Relaxed structures: InAl4N5

One point defect at a time was put into InAl4N5: Al vacancy (site 2 of 2); N interstitial. The perfect cell has 40 atoms. Its lattice was held, and the atoms relaxed.

A neutral Al vacancy (site 2 of 2) in InAl4N5 (R-3m), 40-atom cell, spin-polarized, relaxed in r2SCAN (VASP):
{"group": "R3m", "cell": {"a": 5.883, "c": 36.411}, "sites": [["Al", "3a", 0, 0, 0.0946], ["Al", "3a", 0, 0, 0.7007], ["Al", "3a", 0, 0, 0.9024], ["Al", "9b", 0.0016, 0.5008, 0.0956], ["Al", "9b", 0.0066, 0.5033, 0.9065], ["Al", "9b", 0.1667, 0.3334, 0.6349], ["Al", "9b", 0.1704, 0.3408, 0.0298], ["In", "3a", 0, 0, 0.5007], ["In", "9b", 0.1672, 0.3344, 0.8332], ["N", "3a", 0, 0, 0.0002], ["N", "3a", 0, 0, 0.2078], ["N", "3a", 0, 0, 0.3966], ["N", "3a", 0, 0, 0.6029], ["N", "3a", 0, 0, 0.7927], ["N", "9b", 0.0005, 0.5003, 0.207], ["N", "9b", 0.016, 0.508, 0.6019], ["N", "9b", 0.1668, 0.3336, 0.1259], ["N", "9b", 0.1669, 0.3337, 0.7306], ["N", "9b", 0.1745, 0.349, 0.3344]]}

A neutral Al vacancy (site 2 of 2) in InAl4N5 (R-3m), 40-atom cell, spin-polarized, relaxed in PBEsol (VASP) (doubtful):
{"group": "R3m", "cell": {"a": 5.892, "c": 36.448}, "sites": [["Al", "3a", 0, 0, 0.0969], ["Al", "3a", 0, 0, 0.3003], ["Al", "3a", 0, 0, 0.9056], ["Al", "9b", 0.0002, 0.5001, 0.6983], ["Al", "9b", 0.0099, 0.5049, 0.3039], ["Al", "9b", 0.1671, 0.3343, 0.2379], ["Al", "9b", 0.1709, 0.3419, 0.4263], ["In", "3a", 0, 0, 0.4992], ["In", "9b", 0.0008, 0.5004, 0.5001], ["N", "3a", 0, 0, 0.2072], ["N", "3a", 0, 0, 0.3971], ["N", "3a", 0, 0, 0.6033], ["N", "3a", 0, 0, 0.7924], ["N", "3a", 0, 0, 0.9997], ["N", "9b", 0.0003, 0.5001, 0.2074], ["N", "9b", 0.0008, 0.5004, 0.6025], ["N", "9b", 0.0164, 0.5082, 0.9986], ["N", "9b", 0.1671, 0.3342, 0.1265], ["N", "9b", 0.1751, 0.3502, 0.7316]]}

A neutral N interstitial in InAl4N5 (R-3m), 40-atom cell, spin-polarized, relaxed in r2SCAN (VASP):
{"group": "R3m", "cell": {"a": 5.883, "c": 36.411}, "sites": [["Al", "3a", 0, 0, 0.1997], ["Al", "3a", 0, 0, 0.4074], ["Al", "3a", 0, 0, 0.5975], ["Al", "3a", 0, 0, 0.8037], ["Al", "9b", 0.0058, 0.5029, 0.199], ["Al", "9b", 0.0136, 0.5068, 0.5944], ["Al", "9b", 0.167, 0.334, 0.1371], ["Al", "9b", 0.1706, 0.3412, 0.7419], ["In", "3a", 0, 0, 0.001], ["In", "9b", 0.1759, 0.3517, 0.3399], ["N", "3a", 0, 0, 0.1069], ["N", "3a", 0, 0, 0.2795], ["N", "3a", 0, 0, 0.3153], ["N", "3a", 0, 0, 0.5005], ["N", "3a", 0, 0, 0.7128], ["N", "3a", 0, 0, 0.8978], ["N", "9b", 0.0006, 0.5003, 0.2939], ["N", "9b", 0.0013, 0.5007, 0.5016], ["N", "9b", 0.0072, 0.5036, 0.7118], ["N", "9b", 0.1668, 0.3336, 0.4391], ["N", "9b", 0.1708, 0.3416, 0.2295]]}

A neutral N interstitial in InAl4N5 (R-3m), 40-atom cell, spin-polarized, relaxed in PBEsol (VASP):
{"group": "R3m", "cell": {"a": 5.892, "c": 36.448}, "sites": [["Al", "3a", 0, 0, 0.1998], ["Al", "3a", 0, 0, 0.4058], ["Al", "3a", 0, 0, 0.5962], ["Al", "3a", 0, 0, 0.8036], ["Al", "9b", 0.0006, 0.5003, 0.1997], ["Al", "9b", 0.0078, 0.5039, 0.5949], ["Al", "9b", 0.1695, 0.3389, 0.1377], ["Al", "9b", 0.1736, 0.3473, 0.7422], ["In", "3a", 0, 0, 0.0023], ["In", "9b", 0.0186, 0.5093, 0.9968], ["N", "3a", 0, 0, 0.1057], ["N", "3a", 0, 0, 0.2906], ["N", "3a", 0, 0, 0.503], ["N", "3a", 0, 0, 0.6881], ["N", "3a", 0, 0, 0.7238], ["N", "3a", 0, 0, 0.8965], ["N", "9b", 0.0003, 0.5001, 0.8977], ["N", "9b", 0.0082, 0.5041, 0.1072], ["N", "9b", 0.1669, 0.3338, 0.0428], ["N", "9b", 0.1673, 0.3347, 0.8351], ["N", "9b", 0.1704, 0.3407, 0.625]]}
